Relaxed structures: Ga2Te5

In Ga2Te5, every Ga atom was replaced by B, In or Tl. Each began in the structure of Ga2Te5, and the atoms and the lattice relaxed within its symmetry.

B2Te5 (I4/m), relaxed in PBE (GPAW):
{"group": "I4/m", "cell": {"a": 7.955, "c": 6.155}, "sites": [["B", "4d", 0, 0.5, 0.25], ["Te", "2a", 0, 0, 0], ["Te", "8h", 0.1482, 0.6523, 0.5]]}

B2Te5 (I4/m), relaxed in LDA (CP2K):
{"group": "I4/m", "cell": {"a": 7.637, "c": 6.075}, "sites": [["B", "4d", 0, 0.5, 0.25], ["Te", "2a", 0, 0, 0], ["Te", "8h", 0.1417, 0.6696, 0.5]]}

In2Te5 (I4/m), relaxed in LDA (CP2K):
{"group": "I4/m", "cell": {"a": 7.954, "c": 7.265}, "sites": [["In", "4d", 0, 0.5, 0.25], ["Te", "2a", 0, 0, 0], ["Te", "8h", 0.1781, 0.2971, 0.5]]}

Tl2Te5 (I4/m), relaxed in PBE (GPAW):
{"group": "I4/m", "cell": {"a": 8.307, "c": 7.618}, "sites": [["Te", "2a", 0, 0, 0], ["Te", "8h", 0.1887, 0.3085, 0.5], ["Tl", "4d", 0, 0.5, 0.25]]}

Tl2Te5 (I4/m), relaxed in LDA (CP2K):
{"group": "I4/m", "cell": {"a": 7.935, "c": 7.395}, "sites": [["Te", "2a", 0, 0, 0], ["Te", "8h", 0.1839, 0.2877, 0.5], ["Tl", "4d", 0, 0.5, 0.25]]}
